NaAuBaTe2 (P2/c)

This crystal was modelled from NaAuPbSe2 (P2/c) by replacing Pb by Ba, then replacing Se by Te.

We optimised the atoms and lattice with plane-wave r2SCAN in our DFT code, keeping the symmetry. We then ran the hybrid HSE06 (VASP) on the result. For comparison we relaxed it with PBEsol (our DFT code) and the machine-learned potential PET-OMat-S.

Computing times, on virtual CPUs of a shared Intel Xeon server
Method | k-points | One run
r2SCAN (our DFT code) | 3×5×3 | 98 s on 1 CPU
PBEsol (our DFT code) | 3×5×3 | 73 s on 1 CPU
r2SCAN+rVV10 (VASP) | 3×5×3 | not given
HSE06 (VASP) | 2×3×2 | not given
DSH (our DFT code) | 2×3×2 | 2.8 min on 1 CPU
PET-OMat-S | n/a | under 1 s on 1 CPU
One run is the wall time to compute the 10-atom cell from scratch, at fixed geometry with those k-points, plus any analysis of its bands, orbitals and charges, which differs between methods. One run of DSH (our DFT code) leaves out the run for its permittivity.

Spin-orbit coupling is left out of the properties listed below, though the crystal holds Te.

data_NaAuBaTe2
_symmetry_space_group_name_H-M 'P2/c'
_symmetry_Int_Tables_number 13
_cell_length_a 7.917
_cell_length_b 5.312
_cell_length_c 8.912
_cell_angle_alpha 90
_cell_angle_beta 105.4
_cell_angle_gamma 90
loop_
_atom_site_label
_atom_site_fract_x
_atom_site_fract_y
_atom_site_fract_z
Na1 0 0.5727 0.25
Te1 0.2675 0.7052 0.0289
Au1 0 0 0
Ba1 0.5 0.1979 0.25

Ba has 6 Te at 3.49 to 3.55 Å.

Band gap (eV): r2SCAN gives 2.09, HSE06 gives 2.52, PBEsol gives 1.66
Formation energy (eV/atom): r2SCAN gives −1.206, PBEsol gives −0.972, PET-OMat-S gives −1.045
Volume per atom (Å³): r2SCAN gives 36.14, PBEsol gives 34.54, PET-OMat-S gives 36.97
Mean static permittivity: r2SCAN gives 10.9, PBEsol gives 12.2
Bulk modulus (GPa): PBEsol gives 24, PET-OMat-S gives 22
Harmonic-mean electron mass (m_e): PBEsol gives 0.443
Harmonic-mean hole mass (m_e): r2SCAN gives 0.60
Mean electronic permittivity: r2SCAN gives 5.64, PBEsol gives 6.69
Shear modulus (GPa): PBEsol gives 8, PET-OMat-S gives 8

In r2SCAN the gap is indirect; the valence edge is mainly Te p; the conduction edge is mainly Ba d and Au s.

At 0 K, r2SCAN finds no imaginary vibration at the zone centre.